Tetragonal MgHgBr4 from first principles

This crystal was built from CdHgCl4 (P-4m2; itself made from HgI2 by substitution) by replacing Cd by Mg, then replacing Cl by Br.

How was it computed?
PBE+D3(BJ): plane-wave DFT (GPAW), gave the structure
G0W0@LDA: many-body GW (ABINIT), at the PBE+D3(BJ) geometry
LDA+SOC: plane-wave DFT (VASP), at the PBE+D3(BJ) geometry

Computing times, on virtual CPUs of a shared server
Method | k-points | One run
PBE+D3(BJ) (GPAW) | 6×6×3 | 92 s on 2 CPUs
LDA+SOC (VASP) | 6×6×3 | not given
r2SCAN+D3(BJ) (GPAW) | 6×6×3 | 4.2 min on 2 CPUs
HSE06@PBE (GPAW) | 4×4×2 | 1.9 min on 2 CPUs
G0W0@LDA (ABINIT) | 3×3×1 | not given
One run is the wall time to compute the 6-atom cell from scratch, at fixed geometry with those k-points, plus any analysis of its bands, orbitals and charges, which differs between methods.

A machine-learned potential finds that this structure, once disturbed, distorts and gains at least 7 meV per atom. The G0W0@LDA gap is rough, as its k-mesh is coarse. The formation energy's elemental references include the Br2 molecule.

Where are the atoms?
The crystal is tetragonal (P-4m2). Its primitive cell in POSCAR format:
MgHgBr4
1.0
4.0962 0 0
0 4.0962 0
0 0 11.5223
Br Mg Hg
4 1 1
Direct
0.5 0 0.1275
0.5 0 0.6478
0 0.5 0.3522
0 0.5 0.8725
0.5 0.5 0
0 0 0.5

What does the calculation predict?
Band gap (eV): PBE+D3(BJ) gives 2.06, G0W0@LDA gives 3.44, LDA+SOC gives 1.67
Formation energy (eV/atom): PBE+D3(BJ) gives −1.147
Volume per atom (Å³): PBE+D3(BJ) gives 32.22
Harmonic-mean electron mass (m_e): PBE+D3(BJ) gives 0.416, LDA+SOC gives 0.357

In PBE+D3(BJ) the gap is direct; the valence edge is mainly Br p; the conduction edge is mainly Br p and Hg s. r2SCAN+D3(BJ) in the program VASP has no result, as it relaxes the parent to another structure.

What is known of its stability?
At 0 K, PBE+D3(BJ) finds a vibration that is very soft or unstable.